Relaxed structures: CS14

Hydrostatic pressure was applied to CS14. The atoms and the lattice relaxed at each pressure.

CS14 (R-3m), relaxed in r2SCAN+rVV10 (our DFT code):
{"group": "R-3m", "cell": {"a": 10.69, "c": 11.534}, "sites": [["C", "3b", 0, 0, 0.5], ["S", "6c", 0, 0, 0.3653], ["S", "18f", 0, 0.309, 0], ["S", "18h", 0.0736, 0.5368, 0.7658]]}

CS14 (R-3m), at 2 GPa, relaxed in r2SCAN+rVV10 (our DFT code):
{"group": "R-3m", "cell": {"a": 10.286, "c": 11.105}, "sites": [["C", "3b", 0, 0, 0.5], ["S", "6c", 0, 0, 0.3602], ["S", "18f", 0, 0.3159, 0], ["S", "18h", 0.0714, 0.5357, 0.7712]]}

CS14 (R-3m), at 4 GPa, relaxed in HSE06+D3 (VASP):
{"group": "R-3m", "cell": {"a": 10.125, "c": 10.834}, "sites": [["C", "3b", 0, 0, 0.5], ["S", "6c", 0, 0, 0.3579], ["S", "18f", 0, 0.3152, 0], ["S", "18h", 0.0736, 0.5368, 0.7727]]}

CS14 (R-3m), at 4 GPa, relaxed in rVV10 (our DFT code):
{"group": "R-3m", "cell": {"a": 10.112, "c": 10.891}, "sites": [["C", "3b", 0, 0, 0.5], ["S", "6c", 0, 0, 0.3565], ["S", "18f", 0, 0.3202, 0], ["S", "18h", 0.072, 0.536, 0.7764]]}

CS14 (R-3m), at 4 GPa, relaxed in r2SCAN+D3(BJ) (our DFT code):
{"group": "R-3m", "cell": {"a": 10.048, "c": 10.873}, "sites": [["C", "3b", 0, 0, 0.5], ["S", "6c", 0, 0, 0.3575], ["S", "18f", 0, 0.319, 0], ["S", "18h", 0.0715, 0.5358, 0.7743]]}

CS14 (R-3m), at 4 GPa, relaxed in r2SCAN+rVV10 (our DFT code):
{"group": "R-3m", "cell": {"a": 10.035, "c": 10.89}, "sites": [["C", "3b", 0, 0, 0.5], ["S", "6c", 0, 0, 0.3576], ["S", "18f", 0, 0.3195, 0], ["S", "18h", 0.0715, 0.5357, 0.7744]]}

CS14 (R-3m), at 8 GPa, relaxed in HSE06+D3 (VASP):
{"group": "R-3m", "cell": {"a": 9.704, "c": 10.574}, "sites": [["C", "3b", 0, 0, 0.5], ["S", "6c", 0, 0, 0.3546], ["S", "18f", 0, 0.3215, 0], ["S", "18h", 0.0733, 0.5367, 0.7772]]}

CS14 (R-3m), at 8 GPa, relaxed in rVV10 (our DFT code):
{"group": "R-3m", "cell": {"a": 9.754, "c": 10.676}, "sites": [["C", "3b", 0, 0, 0.5], ["S", "6c", 0, 0, 0.3538], ["S", "18f", 0, 0.324, 0], ["S", "18h", 0.0744, 0.5372, 0.7806]]}

CS14 (R-3m), at 8 GPa, relaxed in r2SCAN+D3(BJ) (our DFT code):
{"group": "R-3m", "cell": {"a": 9.684, "c": 10.621}, "sites": [["C", "3b", 0, 0, 0.5], ["S", "6c", 0, 0, 0.3543], ["S", "18f", 0, 0.3234, 0], ["S", "18h", 0.073, 0.5365, 0.7788]]}

CS14 (R-3m), at 8 GPa, relaxed in r2SCAN+rVV10 (our DFT code):
{"group": "R-3m", "cell": {"a": 9.681, "c": 10.638}, "sites": [["C", "3b", 0, 0, 0.5], ["S", "6c", 0, 0, 0.3544], ["S", "18f", 0, 0.3237, 0], ["S", "18h", 0.0731, 0.5366, 0.7789]]}
